Relaxed structures: Ag4Cu5Al3

In Ag4Cu5Al3, every Ag atom was replaced by Ni, Ru, Ir or Pt. Each began in the structure of Ag4Cu5Al3, and the atoms and the lattice relaxed within its symmetry.

Ag4Cu5Al3 (P3m1), unstable to distortion according to a learned potential, relaxed in PBEsol:
{"group": "P3m1", "cell": {"a": 4.276, "c": 10.601}, "sites": [["Ag", "1a", 0, 0, 0.5039], ["Ag", "1a", 0, 0, 0.7598], ["Ag", "1b", "1/3", "2/3", 0.3994], ["Ag", "1c", "2/3", "1/3", 0.0862], ["Al", "1a", 0, 0, 0.0022], ["Al", "1b", "1/3", "2/3", 0.6649], ["Al", "1c", "2/3", "1/3", 0.3312], ["Cu", "1a", 0, 0, 0.244], ["Cu", "1b", "1/3", "2/3", 0.1552], ["Cu", "1b", "1/3", "2/3", 0.9119], ["Cu", "1c", "2/3", "1/3", 0.5999], ["Cu", "1c", "2/3", "1/3", 0.8414]]}

Ag4Cu5Al3 (P3m1), unstable to distortion according to a learned potential, relaxed in HSE06:
{"group": "P3m1", "cell": {"a": 4.332, "c": 10.77}, "sites": [["Ag", "1a", 0, 0, 0.5041], ["Ag", "1a", 0, 0, 0.7595], ["Ag", "1b", "1/3", "2/3", 0.4002], ["Ag", "1c", "2/3", "1/3", 0.0858], ["Al", "1a", 0, 0, 0.0019], ["Al", "1b", "1/3", "2/3", 0.6655], ["Al", "1c", "2/3", "1/3", 0.3301], ["Cu", "1a", 0, 0, 0.2441], ["Cu", "1b", "1/3", "2/3", 0.1559], ["Cu", "1b", "1/3", "2/3", 0.9123], ["Cu", "1c", "2/3", "1/3", 0.5993], ["Cu", "1c", "2/3", "1/3", 0.8413]]}

Ni4Cu5Al3 (P3m1), relaxed in PBEsol:
{"group": "P3m1", "cell": {"a": 4.017, "c": 9.86}, "sites": [["Al", "1a", 0, 0, 0.0003], ["Al", "1b", "1/3", "2/3", 0.6623], ["Al", "1c", "2/3", "1/3", 0.3374], ["Cu", "1a", 0, 0, 0.2508], ["Cu", "1b", "1/3", "2/3", 0.1661], ["Cu", "1b", "1/3", "2/3", 0.9148], ["Cu", "1c", "2/3", "1/3", 0.5845], ["Cu", "1c", "2/3", "1/3", 0.8336], ["Ni", "1a", 0, 0, 0.5], ["Ni", "1a", 0, 0, 0.7497], ["Ni", "1b", "1/3", "2/3", 0.4159], ["Ni", "1c", "2/3", "1/3", 0.0845]]}

Ni4Cu5Al3 (P3m1), relaxed in HSE06:
{"group": "P3m1", "cell": {"a": 4.044, "c": 9.947}, "sites": [["Al", "1a", 0, 0, 0.0005], ["Al", "1b", "1/3", "2/3", 0.6604], ["Al", "1c", "2/3", "1/3", 0.3393], ["Cu", "1a", 0, 0, 0.2514], ["Cu", "1b", "1/3", "2/3", 0.1659], ["Cu", "1b", "1/3", "2/3", 0.9141], ["Cu", "1c", "2/3", "1/3", 0.5848], ["Cu", "1c", "2/3", "1/3", 0.8336], ["Ni", "1a", 0, 0, 0.5003], ["Ni", "1a", 0, 0, 0.75], ["Ni", "1b", "1/3", "2/3", 0.4154], ["Ni", "1c", "2/3", "1/3", 0.0845]]}

Ru4Cu5Al3 (P3m1), unstable to distortion according to a learned potential, relaxed in PBEsol:
{"group": "P3m1", "cell": {"a": 4.152, "c": 10.239}, "sites": [["Al", "1a", 0, 0, 0.9968], ["Al", "1b", "1/3", "2/3", 0.6715], ["Al", "1c", "2/3", "1/3", 0.329], ["Cu", "1a", 0, 0, 0.2355], ["Cu", "1b", "1/3", "2/3", 0.1698], ["Cu", "1b", "1/3", "2/3", 0.9196], ["Cu", "1c", "2/3", "1/3", 0.5971], ["Cu", "1c", "2/3", "1/3", 0.837], ["Ru", "1a", 0, 0, 0.4933], ["Ru", "1a", 0, 0, 0.7431], ["Ru", "1b", "1/3", "2/3", 0.4252], ["Ru", "1c", "2/3", "1/3", 0.0822]]}

Ru4Cu5Al3 (P3m1), unstable to distortion according to a learned potential, relaxed in HSE06:
{"group": "P3m1", "cell": {"a": 4.173, "c": 10.272}, "sites": [["Al", "1a", 0, 0, 0.9981], ["Al", "1b", "1/3", "2/3", 0.6714], ["Al", "1c", "2/3", "1/3", 0.3289], ["Cu", "1a", 0, 0, 0.2361], ["Cu", "1b", "1/3", "2/3", 0.1701], ["Cu", "1b", "1/3", "2/3", 0.9195], ["Cu", "1c", "2/3", "1/3", 0.5948], ["Cu", "1c", "2/3", "1/3", 0.8358], ["Ru", "1a", 0, 0, 0.4947], ["Ru", "1a", 0, 0, 0.74], ["Ru", "1b", "1/3", "2/3", 0.429], ["Ru", "1c", "2/3", "1/3", 0.0815]]}

Ir4Cu5Al3 (P3m1), unstable to distortion according to a learned potential, relaxed in PBEsol:
{"group": "P3m1", "cell": {"a": 4.202, "c": 10.25}, "sites": [["Al", "1a", 0, 0, 0.9961], ["Al", "1b", "1/3", "2/3", 0.6734], ["Al", "1c", "2/3", "1/3", 0.3293], ["Cu", "1a", 0, 0, 0.2331], ["Cu", "1b", "1/3", "2/3", 0.1695], ["Cu", "1b", "1/3", "2/3", 0.9201], ["Cu", "1c", "2/3", "1/3", 0.5948], ["Cu", "1c", "2/3", "1/3", 0.8363], ["Ir", "1a", 0, 0, 0.4885], ["Ir", "1a", 0, 0, 0.7494], ["Ir", "1b", "1/3", "2/3", 0.4257], ["Ir", "1c", "2/3", "1/3", 0.0837]]}

Ir4Cu5Al3 (P3m1), unstable to distortion according to a learned potential, relaxed in HSE06:
{"group": "P3m1", "cell": {"a": 4.228, "c": 10.275}, "sites": [["Al", "1a", 0, 0, 0.9964], ["Al", "1b", "1/3", "2/3", 0.6734], ["Al", "1c", "2/3", "1/3", 0.331], ["Cu", "1a", 0, 0, 0.2321], ["Cu", "1b", "1/3", "2/3", 0.1705], ["Cu", "1b", "1/3", "2/3", 0.9194], ["Cu", "1c", "2/3", "1/3", 0.592], ["Cu", "1c", "2/3", "1/3", 0.8347], ["Ir", "1a", 0, 0, 0.4862], ["Ir", "1a", 0, 0, 0.7503], ["Ir", "1b", "1/3", "2/3", 0.43], ["Ir", "1c", "2/3", "1/3", 0.0841]]}

Pt4Cu5Al3 (P3m1), unstable to distortion according to a learned potential, relaxed in PBEsol:
{"group": "P3m1", "cell": {"a": 4.205, "c": 10.454}, "sites": [["Al", "1a", 0, 0, 0.0036], ["Al", "1b", "1/3", "2/3", 0.6495], ["Al", "1c", "2/3", "1/3", 0.3446], ["Cu", "1a", 0, 0, 0.2462], ["Cu", "1b", "1/3", "2/3", 0.1478], ["Cu", "1b", "1/3", "2/3", 0.9018], ["Cu", "1c", "2/3", "1/3", 0.6084], ["Cu", "1c", "2/3", "1/3", 0.8464], ["Pt", "1a", 0, 0, 0.5067], ["Pt", "1a", 0, 0, 0.7648], ["Pt", "1b", "1/3", "2/3", 0.3876], ["Pt", "1c", "2/3", "1/3", 0.0926]]}

Pt4Cu5Al3 (P3m1), unstable to distortion according to a learned potential, relaxed in HSE06:
{"group": "P3m1", "cell": {"a": 4.233, "c": 10.526}, "sites": [["Al", "1a", 0, 0, 0.0031], ["Al", "1b", "1/3", "2/3", 0.6498], ["Al", "1c", "2/3", "1/3", 0.3443], ["Cu", "1a", 0, 0, 0.2468], ["Cu", "1b", "1/3", "2/3", 0.1501], ["Cu", "1b", "1/3", "2/3", 0.9034], ["Cu", "1c", "2/3", "1/3", 0.6053], ["Cu", "1c", "2/3", "1/3", 0.8446], ["Pt", "1a", 0, 0, 0.5069], ["Pt", "1a", 0, 0, 0.7644], ["Pt", "1b", "1/3", "2/3", 0.3904], ["Pt", "1c", "2/3", "1/3", 0.0909]]}

Pt4Cu5Al3 (P3m1), held on the lattice of Ag4Cu5Al3, relaxed in r2SCAN:
{"group": "P3m1", "cell": {"a": 4.296, "c": 10.662}, "sites": [["Al", "1a", 0, 0, 0.0042], ["Al", "1b", "1/3", "2/3", 0.6456], ["Al", "1c", "2/3", "1/3", 0.3454], ["Cu", "1a", 0, 0, 0.2476], ["Cu", "1b", "1/3", "2/3", 0.1462], ["Cu", "1b", "1/3", "2/3", 0.8976], ["Cu", "1c", "2/3", "1/3", 0.6101], ["Cu", "1c", "2/3", "1/3", 0.8475], ["Pt", "1a", 0, 0, 0.5086], ["Pt", "1a", 0, 0, 0.7668], ["Pt", "1b", "1/3", "2/3", 0.3865], ["Pt", "1c", "2/3", "1/3", 0.0939]]}

Pt4Cu5Al3 (P3m1), held on the lattice of Ag4Cu5Al3, relaxed in PBEsol:
{"group": "P3m1", "cell": {"a": 4.276, "c": 10.601}, "sites": [["Al", "1a", 0, 0, 0.004], ["Al", "1b", "1/3", "2/3", 0.6454], ["Al", "1c", "2/3", "1/3", 0.3468], ["Cu", "1a", 0, 0, 0.2471], ["Cu", "1b", "1/3", "2/3", 0.1461], ["Cu", "1b", "1/3", "2/3", 0.897], ["Cu", "1c", "2/3", "1/3", 0.6107], ["Cu", "1c", "2/3", "1/3", 0.8481], ["Pt", "1a", 0, 0, 0.5076], ["Pt", "1a", 0, 0, 0.7659], ["Pt", "1b", "1/3", "2/3", 0.3865], ["Pt", "1c", "2/3", "1/3", 0.0949]]}

Pt4Cu5Al3 (P3m1), held on the lattice of Ag4Cu5Al3, relaxed in HSE06:
{"group": "P3m1", "cell": {"a": 4.331, "c": 10.77}, "sites": [["Al", "1a", 0, 0, 0.0035], ["Al", "1b", "1/3", "2/3", 0.6433], ["Al", "1c", "2/3", "1/3", 0.3467], ["Cu", "1a", 0, 0, 0.2487], ["Cu", "1b", "1/3", "2/3", 0.1487], ["Cu", "1b", "1/3", "2/3", 0.8968], ["Cu", "1c", "2/3", "1/3", 0.6078], ["Cu", "1c", "2/3", "1/3", 0.8466], ["Pt", "1a", 0, 0, 0.509], ["Pt", "1a", 0, 0, 0.7661], ["Pt", "1b", "1/3", "2/3", 0.3898], ["Pt", "1c", "2/3", "1/3", 0.093]]}
